Relaxed structures: Sb

In pure Sb, every Sb atom was replaced by As, Sn or Bi. Each began in the structure of Sb, and the atoms and the lattice relaxed within its symmetry.

Sb (Pm-3m), unstable to distortion according to a learned potential, relaxed in LDA:
{"group": "Pm-3m", "cell": {"a": 3.04}, "sites": [["Sb", "1a", 0, 0, 0]]}

As (Pm-3m), unstable to distortion according to a learned potential, relaxed in LDA:
{"group": "Pm-3m", "cell": {"a": 2.674}, "sites": [["As", "1a", 0, 0, 0]]}

Bi (Pm-3m), unstable to distortion according to a learned potential, relaxed in LDA:
{"group": "Pm-3m", "cell": {"a": 3.193}, "sites": [["Bi", "1a", 0, 0, 0]]}
